Orthorhombic Sm6V2Ga from first principles

The starting structure is that of Gd6Co2Ga (Immm), with Gd replaced by Sm, and Co replaced by V.

VASP relaxed the atoms and the lattice in PBE, with PBE PAW potentials (V_pv, Ga_d, Sm_3), a 520 eV cutoff, Gaussian smearing of 0.1 eV and 4×4×4 k-points along the computed cell's own vectors. The spins are collinear and spin–orbit coupling is left out, so no moment has an orbital part. An atom's moment is the part within a sphere round it, so the atoms' moments needn't add up to the cell's. In a test, such moments on V to Ni lay typically 0.2 to 0.4 μB from measured ordered moments. In a test, a search of spin orders like the one below ended with antiparallel spins for three in four known antiferromagnets, and with parallel ones for seven in eight ferromagnets.

Computing times, on virtual CPUs of a shared Intel Xeon server
Method | k-points | Work | Runs | Total CPU time
PBE (VASP) | 4×4×4 | 1 cell of 18 atoms, relaxed | 11 | 16 h
A total includes any relaxation, mostly from another method's geometry, and further runs for band edges, spin states, other properties or references, whose cells and meshes can differ.

A machine-learned potential finds that the relaxed structure, once disturbed, distorts and gains about 13 meV per atom or more. The 4f electrons of Sm are frozen in the core, as in Sm³⁺, so no computed moment includes theirs. By Hund's rules the free ion has 0.71 μB, from spin and orbit together, and a crystal's field can lower that. The PBE formation energy is against the pure elements, each relaxed by the same method, and has no fitted corrections. In a test on known compounds, such values lay typically 0.05 eV per atom from measured enthalpies, and over 0.18 in one case of ten.

The crystal is orthorhombic (Immm). Its 18-atom cell in JSON:
{"lattice_angstrom": [[-4.9594, 4.9384, 5.0308], [4.9594, -4.9384, 5.0308], [4.9594, 4.9384, -5.0308]], "species": ["V", "V", "V", "V", "Ga", "Ga", "Sm", "Sm", "Sm", "Sm", "Sm", "Sm", "Sm", "Sm", "Sm", "Sm", "Sm", "Sm"], "fractional": [[0.1168, 0.1168, 0.0], [0.8832, 0.8832, 0.0], [0.6032, 0.5, 0.1032], [0.3968, 0.5, 0.8968], [0.5, 0.0, 0.5], [0.0, 0.5, 0.5], [0.1855, 0.2267, 0.4122], [0.8145, 0.7733, 0.5878], [0.8145, 0.2267, 0.0412], [0.1855, 0.7733, 0.9588], [0.5596, 0.267, 0.2927], [0.9743, 0.267, 0.7073], [0.4404, 0.733, 0.7073], [0.0257, 0.733, 0.2927], [0.3187, 0.5456, 0.2269], [0.3187, 0.0918, 0.7731], [0.6813, 0.9082, 0.2269], [0.6813, 0.4544, 0.7731]]}

Spin moments in μB, without the 4f electrons of Sm, in the same order of atoms:
PBE: 1.55 −1.55 0.00 0.00 0.00 0.00 0.00 0.00 0.00 0.00 −0.04 −0.04 0.04 0.04 −0.02 −0.02 0.02 0.02

Net spin moment of the 18-atom cell, without the 4f electrons of Sm: PBE gives 0.00 μB
Formation energy: PBE gives 0.085 eV/atom
Volume: PBE gives 27.38 Å³ per atom

In PBE the state given has antiparallel spins that cancel, and no gap or one of under 0.1 eV. Its spins started with sizes of 2.5 μB on some of the V. The crystal was first relaxed from a start with parallel spins, and one other pattern of signs was then tried at that geometry. That lay 9 meV per atom of V below the first state, so it was relaxed in its turn and is the one given. The first had parallel spins, with a net moment of 2.04 μB for this cell. So small a difference leaves the true order open. The relaxation kept the symmetry of the atoms and their starting spins. Any distortions of under 0.02 Å were then averaged out.

As the formation energy is positive, the crystal is unstable against its elements in this method.